ZrTa2CN2 (I4mm)

This crystal was derived from ZrNb2CN2 (I4mm; itself made from NbN by substitution) by replacing Nb by Ta.

How was it computed?
Structure relaxed by r2SCAN in our DFT code. Relaxed separately: PBEsol (our DFT code).

Computing times, on virtual CPUs of a shared AMD EPYC server
Method | k-points | One run
r2SCAN (our DFT code) | 11×11×11 | 69 s on 1 CPU
PBEsol (our DFT code) | 11×11×11 | 46 s on 1 CPU
rMS-RPBEl (VASP) | 11×11×11 | not given
r2SCAN+SOC (our DFT code) | 11×11×11 | 2.6 min on 1 CPU
HSE06 (our DFT code) | 9×9×9 | 60 s on 4 CPUs
One run is the wall time to compute the 6-atom cell from scratch, at fixed geometry with those k-points, plus any analysis of its bands, orbitals and charges, which differs between methods.

The formation energy's elemental references include diamond-cubic C. The plasma energy is the unscreened one, from the bands' slopes on the Fermi surface, which was sampled on a fine grid of its own, and not on the k-mesh. It is not the plasmon's energy, which is shifted by transitions between bands. Among metals that have been measured, Drude fits to optical data mostly come within 10% of such values for simple and noble metals. They are up to about 40% lower for transition metals and their compounds, and lower still for strongly correlated ones. The mean over directions is a root mean square, and can be far from the value in any one direction: here the values in the basal plane and along c differ by a factor of up to 4.2. Spin-orbit coupling can matter with Ta: in tests on metals with 5d elements, it lowered the plasma energy by 5% typically and 17% at most. The product ρλ of resistivity and mean free path follows from the Fermi surface alone, which was sampled on a fine grid of its own, and not on the k-mesh. It assumes one mean free path λ for all electrons, and gives neither ρ nor λ by itself. The smaller it is, the less resistivity a thin film's or wire's surfaces add. As a guide to real films it is rough: among metals that have been measured, fits to resistivity against thickness match it for some, and are larger for most, at times tenfold. The mean over directions is a harmonic one, and can be far from the value in any one direction: here the values in the basal plane and along c differ more than tenfold. Spin-orbit coupling can matter with Ta: in tests on W and Pt, it raised ρλ by 10 to 25%. A review of the runs doubts the resistivity times mean free path, ρλ (mean over directions) and Drude plasma energy (mean over directions) from PBEsol (our DFT code), as this method may have relaxed the cell to another structure than the given one.

What does the calculation predict?
Property | r2SCAN | PBEsol
Formation energy (eV/atom) | −1.214 | −1.206
Volume per atom (Å³) | 11.33 | 11.08
Drude plasma energy (mean over directions), in eV | 7.67 | 8.27
Resistivity times mean free path, ρλ (mean over directions), in 10⁻¹⁶ Ω m² | 8.35 | 6.41

It has no band gap in r2SCAN. It has none in HSE06 either.

What is known of its stability?
At 0 K, PBEsol finds an imaginary vibration in a supercell of 384 atoms, which may only come from too few k-points.

Where are the atoms?
The crystal is tetragonal (I4mm). Its primitive cell in JSON:
{"lattice_angstrom": [[0.0, -3.1554, 0.0], [-3.1554, 0.0, 0.0], [1.5777, -1.5777, -6.8285]], "species": ["C", "N", "N", "Zr", "Ta", "Ta"], "fractional": [[0.6665, 0.3335, 0.6669], [0.9955, 0.0045, 0.009], [0.3356, 0.6644, 0.3289], [0.5059, 0.4941, 0.9883], [0.8231, 0.1769, 0.3537], [0.1734, 0.8266, 0.6532]]}